Computed properties of CoNi7Si4 (P-3m1)

This crystal was modelled from IrNi7Si4 (P-3m1; itself made from Ni2Si by substitution) by replacing Ir by Co.

Structure relaxed by PBE in the program VASP. Relaxed separately: the machine-learned potential PET-OMat-S.

Computing times, on virtual CPUs of a shared server
Method | k-points | One run
PBE (VASP) | 10×10×3 | 2.3 min on 1 CPU
r2SCAN+rVV10 (VASP) | 10×10×3 | 7.9 min on 4 CPUs
PET-OMat-S | n/a | under 1 s on 1 CPU
One run is the wall time to compute the 12-atom cell from scratch, at fixed geometry with those k-points, plus any analysis of its bands, orbitals and charges, which differs between methods.

A machine-learned potential finds that this structure, once disturbed, distorts and gains at least 50 meV per atom. The density of states is a broadened average over interpolated bands, and can be 20% or more from the value at the Fermi level itself. The properties listed below are for a state with no moment on Co or Ni.

data_CoNi7Si4
_symmetry_space_group_name_H-M 'P-3m1'
_symmetry_Int_Tables_number 164
_cell_length_a 3.903
_cell_length_b 3.903
_cell_length_c 9.973
_cell_angle_alpha 90
_cell_angle_beta 90
_cell_angle_gamma 120
loop_
_atom_site_label
_atom_site_fract_x
_atom_site_fract_y
_atom_site_fract_z
Si1 0.3333 0.6667 0.123
Si2 0.6667 0.3333 0.384
Ni1 0.6667 0.3333 0.1265
Ni2 0 0 0
Ni3 0 0 0.2495
Ni4 0.3333 0.6667 0.3692
Co1 0 0 0.5

At 0 K, PET-OMat-S finds it unstable, with imaginary vibration in a supercell of 48 atoms (down to 68i cm⁻¹).

Property | PBE | PET-OMat-S
Formation energy (eV/atom) | −0.490 | −0.486
Volume per atom (Å³) | 10.96 | 10.89
Bulk modulus (GPa) | n/a | 207
Density of states within 0.4 eV of E_F (states/eV per atom) | 0.58 | n/a

It has no band gap in PBE, and the states at the Fermi level are mainly Ni d and Co d. The tight-binding model GFN1-xTB has no result, as it relaxes the crystal to another structure.